Ba2SrAlO (P4/mmm)

This crystal was built from Ba3AlO (Pm-3m) by replacing 33.3% of the Ba by Sr in an ordered pattern.

How was it computed?
We optimised the atoms and lattice with plane-wave r2SCAN in our DFT code, keeping the symmetry. For comparison we relaxed it with the hybrid HSE06 (our DFT code), PBEsol (our DFT code) and the machine-learned potential MACE-MPA-0.

Computing times, on virtual CPUs of a shared AMD EPYC server
Method | k-points | One run
r2SCAN (our DFT code) | 7×7×7 | 35 s on 1 CPU
r2SCAN (GPAW) | 7×7×7 | not given
PBEsol (our DFT code) | 7×7×7 | 20 s on 1 CPU
r2SCAN-L (VASP) | 7×7×7 | not given
r2SCAN+rVV10 (our DFT code) | 7×7×7 | 22 s on 1 CPU
HSE06 (our DFT code) | 6×6×6 | 46 s on 2 CPUs
MACE-MPA-0 | n/a | under 1 s on 1 CPU
One run is the wall time to compute the 5-atom cell from scratch, at fixed geometry with those k-points, plus any analysis of its bands, orbitals and charges, which differs between methods.

HSE06 tends to make a metal's bands too wide and its moments too large, so a GGA is often nearer to measurement. The density of states is a broadened average over interpolated bands, and can be 20% or more from the value at the Fermi level itself.

Where are the atoms?
The crystal is tetragonal (P4/mmm). Its primitive cell in fractional coordinates:
a, b, c = 5.088, 5.526, 5.526 Å; α, β, γ = 90°, 90°, 90°
O 0.5 0.5 0.5
Al 0 0 0
Sr 0 0.5 0.5
Ba 0.5 0 0.5
Ba 0.5 0.5 0

What is known of its stability?
At 0 K, PBEsol finds no imaginary vibration at the zone centre, though MACE-MPA-0 finds a vibration that is very soft or unstable.

What does the calculation predict?
Property | r2SCAN | HSE06 | PBEsol | MACE-MPA-0
Formation energy (eV/atom) | −1.219 | −1.108 | −1.133 | −1.135
Volume per atom (Å³) | 31.07 | 31.15 | 29.68 | 31.36
Bulk modulus (GPa) | n/a | 35 | 38 | 35
Density of states within 0.4 eV of E_F (states/eV per atom) | 0.64 | 0.51 | 0.67 | n/a
Shear modulus (GPa) | n/a | 22 | 22 | 24
Debye temperature from elasticity (K) | n/a | 236 | 238 | 246

It has no band gap in r2SCAN. It has none in HSE06 either.